Relaxed structures: SnGeBi2Te5

Biaxial strain was applied to SnGeBi2Te5 in the (0001) plane. Positive strain is tensile. Indices refer to the conventional cell of the ordered crystal (R3m). The atoms and the rest of the lattice relaxed, so that the only stress is the imposed one.

SnGeBi2Te5 (R3m), -0.5% biaxial strain in the (0001) plane, relaxed in rev-vdW-DF2 (VASP):
{"group": "R3m", "cell": {"a": 4.33, "c": 54.682}, "sites": [["Bi", "3a", 0, 0, 0.3084], ["Bi", "3a", 0, 0, 0.8989], ["Ge", "3a", 0, 0, 0.4943], ["Sn", "3a", 0, 0, 0.0921], ["Te", "3a", 0, 0, 0.0073], ["Te", "3a", 0, 0, 0.1988], ["Te", "3a", 0, 0, 0.3958], ["Te", "3a", 0, 0, 0.6025], ["Te", "3a", 0, 0, 0.8018]]}

SnGeBi2Te5 (R3m), -1% biaxial strain in the (0001) plane, relaxed in rev-vdW-DF2 (VASP):
{"group": "R3m", "cell": {"a": 4.308, "c": 54.918}, "sites": [["Bi", "3a", 0, 0, 0.3085], ["Bi", "3a", 0, 0, 0.8989], ["Ge", "3a", 0, 0, 0.4943], ["Sn", "3a", 0, 0, 0.0921], ["Te", "3a", 0, 0, 0.0074], ["Te", "3a", 0, 0, 0.1988], ["Te", "3a", 0, 0, 0.3957], ["Te", "3a", 0, 0, 0.6026], ["Te", "3a", 0, 0, 0.8018]]}

SnGeBi2Te5 (R3m), -1.5% biaxial strain in the (0001) plane, relaxed in rev-vdW-DF2 (VASP):
{"group": "R3m", "cell": {"a": 4.287, "c": 55.176}, "sites": [["Bi", "3a", 0, 0, 0.3085], ["Bi", "3a", 0, 0, 0.8989], ["Ge", "3a", 0, 0, 0.4944], ["Sn", "3a", 0, 0, 0.092], ["Te", "3a", 0, 0, 0.0075], ["Te", "3a", 0, 0, 0.1988], ["Te", "3a", 0, 0, 0.3956], ["Te", "3a", 0, 0, 0.6026], ["Te", "3a", 0, 0, 0.8018]]}

SnGeBi2Te5 (R3m), -1.5% biaxial strain in the (0001) plane, other dimensions held, relaxed in rev-vdW-DF2 (VASP):
{"group": "R3m", "cell": {"a": 4.287, "c": 54.431}, "sites": [["Bi", "3a", 0, 0, 0.3089], ["Bi", "3a", 0, 0, 0.8988], ["Ge", "3a", 0, 0, 0.4942], ["Sn", "3a", 0, 0, 0.0921], ["Te", "3a", 0, 0, 0.0082], ["Te", "3a", 0, 0, 0.1983], ["Te", "3a", 0, 0, 0.3954], ["Te", "3a", 0, 0, 0.6027], ["Te", "3a", 0, 0, 0.8013]]}
